Relaxed structures: PbZnS2

In PbZnS2, every Zn atom was replaced by Mg, Cd or Hg. Each began in the structure of PbZnS2, and the atoms and the lattice relaxed within its symmetry.

PbZnS2 (R-3m), unstable to distortion according to a learned potential, relaxed in PBEsol+D3(BJ) (GPAW):
{"group": "R-3m", "cell": {"a": 3.769, "c": 19.101}, "sites": [["Pb", "3a", 0, 0, 0], ["S", "6c", 0, 0, 0.2344], ["Zn", "3b", 0, 0, 0.5]]}

PbZnS2 (R-3m), unstable to distortion according to a learned potential, relaxed in LDA (SIESTA):
{"group": "R-3m", "cell": {"a": 3.806, "c": 19.134}, "sites": [["Pb", "3a", 0, 0, 0], ["S", "6c", 0, 0, 0.2344], ["Zn", "3b", 0, 0, 0.5]]}

PbMgS2 (R-3m), relaxed in PBEsol (VASP):
{"group": "R-3m", "cell": {"a": 3.898, "c": 19.604}, "sites": [["Mg", "3b", 0, 0, 0.5], ["Pb", "3a", 0, 0, 0], ["S", "6c", 0, 0, 0.2375]]}

PbMgS2 (R-3m), relaxed in PBEsol+D3(BJ) (GPAW):
{"group": "R-3m", "cell": {"a": 3.846, "c": 19.408}, "sites": [["Mg", "3b", 0, 0, 0.5], ["Pb", "3a", 0, 0, 0], ["S", "6c", 0, 0, 0.2374]]}

PbMgS2 (R-3m), relaxed in LDA (SIESTA):
{"group": "R-3m", "cell": {"a": 3.884, "c": 19.47}, "sites": [["Mg", "3b", 0, 0, 0.5], ["Pb", "3a", 0, 0, 0], ["S", "6c", 0, 0, 0.2375]]}

PbCdS2 (R-3m), relaxed in PBEsol+D3(BJ) (GPAW):
{"group": "R-3m", "cell": {"a": 3.947, "c": 19.285}, "sites": [["Cd", "3b", 0, 0, 0.5], ["Pb", "3a", 0, 0, 0], ["S", "6c", 0, 0, 0.2409]]}

PbHgS2 (R-3m), unstable to distortion according to a learned potential, relaxed in PBEsol+D3(BJ) (GPAW):
{"group": "R-3m", "cell": {"a": 4.003, "c": 19.087}, "sites": [["Hg", "3b", 0, 0, 0.5], ["Pb", "3a", 0, 0, 0], ["S", "6c", 0, 0, 0.243]]}

PbHgS2 (R-3m), unstable to distortion according to a learned potential, relaxed in LDA (SIESTA):
{"group": "R-3m", "cell": {"a": 4.008, "c": 19.269}, "sites": [["Hg", "3b", 0, 0, 0.5], ["Pb", "3a", 0, 0, 0], ["S", "6c", 0, 0, 0.2419]]}

PbCdS2 (R-3m), held on the lattice of PbZnS2, relaxed in PBEsol (VASP):
{"group": "R-3m", "cell": {"a": 3.823, "c": 19.295}, "sites": [["Cd", "3b", 0, 0, 0.5], ["Pb", "3a", 0, 0, 0], ["S", "6c", 0, 0, 0.2411]]}

PbCdS2 (R-3m), held on the lattice of PbZnS2, relaxed in PBEsol+D3(BJ) (GPAW):
{"group": "R-3m", "cell": {"a": 3.769, "c": 19.101}, "sites": [["Cd", "3b", 0, 0, 0.5], ["Pb", "3a", 0, 0, 0], ["S", "6c", 0, 0, 0.241]]}

PbCdS2 (R-3m), held on the lattice of PbZnS2, relaxed in LDA (SIESTA):
{"group": "R-3m", "cell": {"a": 3.806, "c": 19.134}, "sites": [["Cd", "3b", 0, 0, 0.5], ["Pb", "3a", 0, 0, 0], ["S", "6c", 0, 0, 0.2407]]}
